Relaxed structures: Ti4InN2S

Biaxial strain was applied to Ti4InN2S in the (11-20) plane. Positive strain is tensile. Indices refer to the conventional cell of the ordered crystal (P-6m2). The atoms and the rest of the lattice relaxed, so that the only stress is the imposed one.

Ti4InN2S (P-6m2), relaxed in PBEsol (our DFT code):
{"group": "P-6m2", "cell": {"a": 3.1, "c": 12.408}, "sites": [["In", "1e", "2/3", "1/3", 0], ["N", "2h", "1/3", "2/3", 0.2737], ["S", "1b", 0, 0, 0.5], ["Ti", "2g", 0, 0, 0.1911], ["Ti", "2i", "2/3", "1/3", 0.3653]]}

Ti4InN2S (P-6m2), relaxed in vdW-DF-cx (VASP):
{"group": "P-6m2", "cell": {"a": 3.112, "c": 12.423}, "sites": [["In", "1e", "2/3", "1/3", 0], ["N", "2h", "1/3", "2/3", 0.2734], ["S", "1b", 0, 0, 0.5], ["Ti", "2g", 0, 0, 0.1904], ["Ti", "2i", "2/3", "1/3", 0.3649]]}

Ti4InN2S (P-6m2), relaxed in HSE06 (our DFT code):
{"group": "P-6m2", "cell": {"a": 3.117, "c": 12.412}, "sites": [["In", "1e", "2/3", "1/3", 0], ["N", "2h", "1/3", "2/3", 0.2741], ["S", "1b", 0, 0, 0.5], ["Ti", "2g", 0, 0, 0.1926], ["Ti", "2i", "2/3", "1/3", 0.3646]]}

Ti4InN2S (P-6m2), relaxed in HSEsol (our DFT code):
{"group": "P-6m2", "cell": {"a": 3.089, "c": 12.329}, "sites": [["In", "1e", "2/3", "1/3", 0], ["N", "2h", "1/3", "2/3", 0.2737], ["S", "1b", 0, 0, 0.5], ["Ti", "2g", 0, 0, 0.1919], ["Ti", "2i", "2/3", "1/3", 0.365]]}

Ti4InN2S (P-6m2), -2.4% biaxial strain in the (11-20) plane, relaxed in r2SCAN (our DFT code):
{"group": "Amm2", "cell": {"a": 12.177, "b": 3.186, "c": 5.295}, "sites": [["In", "2a", 0, 0, 0.9928], ["N", "4c", 0.2729, 0, 0.6665], ["S", "2b", 0.5, 0, 0.3391], ["Ti", "4c", 0.1893, 0, 0.3324], ["Ti", "4c", 0.3643, 0, 0.0019]]}

Ti4InN2S (P-6m2), -2.4% biaxial strain in the (11-20) plane, relaxed in PBEsol (our DFT code):
{"group": "Amm2", "cell": {"a": 12.111, "b": 3.154, "c": 5.241}, "sites": [["In", "2a", 0, 0, 0.9923], ["N", "4c", 0.2725, 0, 0.6666], ["S", "2b", 0.5, 0, 0.3398], ["Ti", "4c", 0.189, 0, 0.332], ["Ti", "4c", 0.3648, 0, 0.002]]}

Ti4InN2S (P-6m2), -2.4% biaxial strain in the (11-20) plane, relaxed in HSE06 (our DFT code):
{"group": "Amm2", "cell": {"a": 12.109, "b": 3.167, "c": 5.27}, "sites": [["In", "2a", 0, 0, 0.9925], ["N", "4c", 0.2731, 0, 0.6665], ["S", "2b", 0.5, 0, 0.3389], ["Ti", "4c", 0.1907, 0, 0.3324], ["Ti", "4c", 0.3638, 0, 0.002]]}

Ti4InN2S (P-6m2), -2.4% biaxial strain in the (11-20) plane, relaxed in HSEsol (our DFT code):
{"group": "Amm2", "cell": {"a": 12.034, "b": 3.139, "c": 5.222}, "sites": [["In", "2a", 0, 0, 0.9922], ["N", "4c", 0.2726, 0, 0.6665], ["S", "2b", 0.5, 0, 0.3393], ["Ti", "4c", 0.19, 0, 0.3323], ["Ti", "4c", 0.3644, 0, 0.0021]]}

Ti4InN2S (P-6m2), -1.2% biaxial strain in the (11-20) plane, relaxed in r2SCAN (our DFT code):
{"group": "Amm2", "cell": {"a": 12.326, "b": 3.158, "c": 5.36}, "sites": [["In", "2a", 0, 0, 0.9969], ["N", "4c", 0.2735, 0, 0.6666], ["S", "2b", 0.5, 0, 0.3359], ["Ti", "4c", 0.1902, 0, 0.333], ["Ti", "4c", 0.3645, 0, 0.0008]]}

Ti4InN2S (P-6m2), -1.2% biaxial strain in the (11-20) plane, relaxed in PBEsol (our DFT code):
{"group": "Amm2", "cell": {"a": 12.26, "b": 3.126, "c": 5.306}, "sites": [["In", "2a", 0, 0, 0.9966], ["N", "4c", 0.2731, 0, 0.6666], ["S", "2b", 0.5, 0, 0.3363], ["Ti", "4c", 0.19, 0, 0.3328], ["Ti", "4c", 0.365, 0, 0.0009]]}

Ti4InN2S (P-6m2), -1.2% biaxial strain in the (11-20) plane, relaxed in HSE06 (our DFT code):
{"group": "Amm2", "cell": {"a": 12.258, "b": 3.141, "c": 5.335}, "sites": [["In", "2a", 0, 0, 0.9967], ["N", "4c", 0.2736, 0, 0.6665], ["S", "2b", 0.5, 0, 0.3358], ["Ti", "4c", 0.1916, 0, 0.333], ["Ti", "4c", 0.3642, 0, 0.0009]]}

Ti4InN2S (P-6m2), -1.2% biaxial strain in the (11-20) plane, relaxed in HSEsol (our DFT code):
{"group": "Amm2", "cell": {"a": 12.182, "b": 3.112, "c": 5.287}, "sites": [["In", "2a", 0, 0, 0.9965], ["N", "4c", 0.2732, 0, 0.6666], ["S", "2b", 0.5, 0, 0.336], ["Ti", "4c", 0.1909, 0, 0.3329], ["Ti", "4c", 0.3647, 0, 0.0009]]}

Ti4InN2S (P-6m2), +1.2% biaxial strain in the (11-20) plane, relaxed in r2SCAN (our DFT code):
{"group": "Amm2", "cell": {"a": 12.626, "b": 3.11, "c": 5.491}, "sites": [["In", "2a", 0, 0, 0.9978], ["N", "4c", 0.2748, 0, 0.3332], ["S", "2b", 0.5, 0, 0.6686], ["Ti", "4c", 0.1924, 0, 0.6665], ["Ti", "4c", 0.3651, 0, 0.0005]]}

Ti4InN2S (P-6m2), +1.2% biaxial strain in the (11-20) plane, relaxed in PBEsol (our DFT code):
{"group": "Amm2", "cell": {"a": 12.557, "b": 3.078, "c": 5.435}, "sites": [["In", "2a", 0, 0, 0.9975], ["N", "4c", 0.2744, 0, 0.3332], ["S", "2b", 0.5, 0, 0.669], ["Ti", "4c", 0.1923, 0, 0.6663], ["Ti", "4c", 0.3656, 0, 0.0006]]}

Ti4InN2S (P-6m2), +1.2% biaxial strain in the (11-20) plane, relaxed in HSE06 (our DFT code):
{"group": "Amm2", "cell": {"a": 12.555, "b": 3.097, "c": 5.465}, "sites": [["In", "2a", 0, 0, 0.9977], ["N", "4c", 0.2748, 0, 0.3332], ["S", "2b", 0.5, 0, 0.6685], ["Ti", "4c", 0.1939, 0, 0.6666], ["Ti", "4c", 0.3649, 0, 0.0004]]}

Ti4InN2S (P-6m2), +1.2% biaxial strain in the (11-20) plane, relaxed in HSEsol (our DFT code):
{"group": "Amm2", "cell": {"a": 12.478, "b": 3.069, "c": 5.415}, "sites": [["In", "2a", 0, 0, 0.9975], ["N", "4c", 0.2744, 0, 0.3332], ["S", "2b", 0.5, 0, 0.6687], ["Ti", "4c", 0.1932, 0, 0.6665], ["Ti", "4c", 0.3653, 0, 0.0005]]}

Ti4InN2S (P-6m2), +2.4% biaxial strain in the (11-20) plane, relaxed in r2SCAN (our DFT code):
{"group": "Amm2", "cell": {"a": 12.775, "b": 3.089, "c": 5.556}, "sites": [["In", "2a", 0, 0, 0.9965], ["N", "4c", 0.2755, 0, 0.333], ["S", "2b", 0.5, 0, 0.67], ["Ti", "4c", 0.1937, 0, 0.6666], ["Ti", "4c", 0.3654, 0, 0.0006]]}

Ti4InN2S (P-6m2), +2.4% biaxial strain in the (11-20) plane, relaxed in PBEsol (our DFT code):
{"group": "Amm2", "cell": {"a": 12.706, "b": 3.057, "c": 5.499}, "sites": [["In", "2a", 0, 0, 0.9958], ["N", "4c", 0.2752, 0, 0.3331], ["S", "2b", 0.5, 0, 0.6708], ["Ti", "4c", 0.1936, 0, 0.6661], ["Ti", "4c", 0.366, 0, 0.0009]]}

Ti4InN2S (P-6m2), +2.4% biaxial strain in the (11-20) plane, relaxed in vdW-DF-cx (VASP):
{"group": "Amm2", "cell": {"a": 12.72, "b": 3.068, "c": 5.52}, "sites": [["In", "2a", 0, 0, 0.9955], ["N", "4c", 0.2748, 0, 0.3331], ["S", "2b", 0.5, 0, 0.671], ["Ti", "4c", 0.1927, 0, 0.6659], ["Ti", "4c", 0.3655, 0, 0.0011]]}

Ti4InN2S (P-6m2), +2.4% biaxial strain in the (11-20) plane, relaxed in HSE06 (our DFT code):
{"group": "Amm2", "cell": {"a": 12.704, "b": 3.078, "c": 5.53}, "sites": [["In", "2a", 0, 0, 0.9964], ["N", "4c", 0.2756, 0, 0.3329], ["S", "2b", 0.5, 0, 0.6696], ["Ti", "4c", 0.1952, 0, 0.6669], ["Ti", "4c", 0.3653, 0, 0.0005]]}

Ti4InN2S (P-6m2), +2.4% biaxial strain in the (11-20) plane, relaxed in HSEsol (our DFT code):
{"group": "Amm2", "cell": {"a": 12.626, "b": 3.049, "c": 5.479}, "sites": [["In", "2a", 0, 0, 0.9959], ["N", "4c", 0.2752, 0, 0.333], ["S", "2b", 0.5, 0, 0.6702], ["Ti", "4c", 0.1944, 0, 0.6666], ["Ti", "4c", 0.3657, 0, 0.0006]]}

Ti4InN2S (P-6m2), +2.4% biaxial strain in the (11-20) plane, other dimensions held, relaxed in r2SCAN (our DFT code):
{"group": "Amm2", "cell": {"a": 12.775, "b": 3.132, "c": 5.556}, "sites": [["In", "2a", 0, 0, 0.9981], ["N", "4c", 0.276, 0, 0.3331], ["S", "2b", 0.5, 0, 0.6686], ["Ti", "4c", 0.1948, 0, 0.6666], ["Ti", "4c", 0.3651, 0, 0.0003]]}

Ti4InN2S (P-6m2), +2.4% biaxial strain in the (11-20) plane, other dimensions held, relaxed in PBEsol (our DFT code):
{"group": "Amm2", "cell": {"a": 12.706, "b": 3.1, "c": 5.499}, "sites": [["In", "2a", 0, 0, 0.9976], ["N", "4c", 0.2757, 0, 0.3332], ["S", "2b", 0.5, 0, 0.6691], ["Ti", "4c", 0.1946, 0, 0.6664], ["Ti", "4c", 0.3658, 0, 0.0005]]}

Ti4InN2S (P-6m2), +2.4% biaxial strain in the (11-20) plane, other dimensions held, relaxed in HSE06 (our DFT code):
{"group": "Amm2", "cell": {"a": 12.704, "b": 3.118, "c": 5.53}, "sites": [["In", "2a", 0, 0, 0.9979], ["N", "4c", 0.2765, 0, 0.333], ["S", "2b", 0.5, 0, 0.6683], ["Ti", "4c", 0.1967, 0, 0.6668], ["Ti", "4c", 0.3635, 0, 0.0003]]}

Ti4InN2S (P-6m2), +2.4% biaxial strain in the (11-20) plane, other dimensions held, relaxed in HSEsol (our DFT code):
{"group": "Amm2", "cell": {"a": 12.626, "b": 3.089, "c": 5.479}, "sites": [["In", "2a", 0, 0, 0.9976], ["N", "4c", 0.2757, 0, 0.3331], ["S", "2b", 0.5, 0, 0.6687], ["Ti", "4c", 0.1955, 0, 0.6666], ["Ti", "4c", 0.365, 0, 0.0004]]}
